Relaxed structures: SrRuO3

Biaxial strain was applied to SrRuO3 in the (010) plane. Positive strain is tensile. Indices refer to the conventional cell of the ordered crystal (Imma). The atoms and the rest of the lattice relaxed, so that the only stress is the imposed one.

SrRuO3 (Imma), -2% biaxial strain in the (010) plane, spin-polarized, relaxed in r2SCAN (VASP):
{"group": "Imma", "cell": {"a": 5.424, "b": 7.937, "c": 5.517}, "sites": [["O", "4e", 0, 0.25, 0.5596], ["O", "8g", 0.25, 0.0336, 0.25], ["Ru", "4b", 0, 0, 0.5], ["Sr", "4e", 0, 0.25, 0.0046]]}

SrRuO3 (Imma), -2% biaxial strain in the (010) plane, spin-polarized, relaxed in PBEsol (VASP):
{"group": "Imma", "cell": {"a": 5.38, "b": 7.908, "c": 5.479}, "sites": [["O", "4e", 0, 0.25, 0.5632], ["O", "8g", 0.25, 0.0355, 0.25], ["Ru", "4b", 0, 0, 0.5], ["Sr", "4e", 0, 0.25, 0.0054]]}

SrRuO3 (Imma), -1% biaxial strain in the (010) plane, spin-polarized, relaxed in r2SCAN (VASP):
{"group": "Imma", "cell": {"a": 5.479, "b": 7.879, "c": 5.574}, "sites": [["O", "4e", 0, 0.25, 0.439], ["O", "8g", 0.25, 0.0338, 0.75], ["Ru", "4b", 0, 0, 0.5], ["Sr", "4e", 0, 0.25, 0.9961]]}

SrRuO3 (Imma), -1% biaxial strain in the (010) plane, spin-polarized, relaxed in PBEsol (VASP):
{"group": "Imma", "cell": {"a": 5.435, "b": 7.841, "c": 5.535}, "sites": [["O", "4e", 0, 0.25, 0.4361], ["O", "8g", 0.25, 0.0356, 0.75], ["Ru", "4b", 0, 0, 0.5], ["Sr", "4e", 0, 0.25, 0.9952]]}

SrRuO3 (Imma), +1% biaxial strain in the (010) plane, spin-polarized, relaxed in r2SCAN (VASP):
{"group": "Imma", "cell": {"a": 5.59, "b": 7.777, "c": 5.686}, "sites": [["O", "4e", 0, 0.25, 0.5633], ["O", "8g", 0.25, 0.0341, 0.25], ["Ru", "4b", 0, 0, 0.5], ["Sr", "4e", 0, 0.25, 0.0031]]}

SrRuO3 (Imma), +1% biaxial strain in the (010) plane, spin-polarized, relaxed in PBEsol (VASP):
{"group": "Imma", "cell": {"a": 5.545, "b": 7.731, "c": 5.647}, "sites": [["O", "4e", 0, 0.25, 0.5661], ["O", "8g", 0.25, 0.036, 0.25], ["Ru", "4b", 0, 0, 0.5], ["Sr", "4e", 0, 0.25, 0.0041]]}

SrRuO3 (Imma), +2% biaxial strain in the (010) plane, spin-polarized, relaxed in r2SCAN (VASP):
{"group": "Imma", "cell": {"a": 5.645, "b": 7.735, "c": 5.743}, "sites": [["O", "4e", 0, 0.25, 0.5643], ["O", "8g", 0.25, 0.0342, 0.25], ["Ru", "4b", 0, 0, 0.5], ["Sr", "4e", 0, 0.25, 0.0027]]}

SrRuO3 (Imma), +2% biaxial strain in the (010) plane, spin-polarized, relaxed in PBEsol (VASP):
{"group": "Imma", "cell": {"a": 5.6, "b": 7.677, "c": 5.703}, "sites": [["O", "4e", 0, 0.25, 0.5669], ["O", "8g", 0.25, 0.0364, 0.25], ["Ru", "4b", 0, 0, 0.5], ["Sr", "4e", 0, 0.25, 0.0041]]}

SrRuO3 (Imma), +2% biaxial strain in the (010) plane, other dimensions held, spin-polarized, relaxed in r2SCAN (VASP):
{"group": "Imma", "cell": {"a": 5.645, "b": 7.826, "c": 5.743}, "sites": [["O", "4e", 0, 0.25, 0.5624], ["O", "8g", 0.25, 0.0337, 0.25], ["Ru", "4b", 0, 0, 0.5], ["Sr", "4e", 0, 0.25, 0.0032]]}

SrRuO3 (Imma), +2% biaxial strain in the (010) plane, other dimensions held, spin-polarized, relaxed in PBEsol (VASP):
{"group": "Imma", "cell": {"a": 5.6, "b": 7.784, "c": 5.703}, "sites": [["O", "4e", 0, 0.25, 0.5653], ["O", "8g", 0.25, 0.0357, 0.25], ["Ru", "4b", 0, 0, 0.5], ["Sr", "4e", 0, 0.25, 0.0044]]}
